Relaxed structures: BaSrHf2O6

In BaSrHf2O6, a fraction x of the Hf atoms was replaced by Ti. Every composition used one cell of 10 atoms with 2 of these sites, and the atoms and the lattice relaxed.

BaSrHfTiO6 (I-4), relaxed in PBEsol (VASP):
{"group": "I-4", "cell": {"a": 5.691, "c": 8.078}, "sites": [["Ba", "2a", 0, 0, 0], ["Hf", "2d", 0, 0.5, 0.75], ["O", "4f", 0, 0.5, 0.0059], ["O", "8g", 0.2254, 0.7624, 0.2561], ["Sr", "2b", 0, 0, 0.5], ["Ti", "2c", 0, 0.5, 0.25]]}
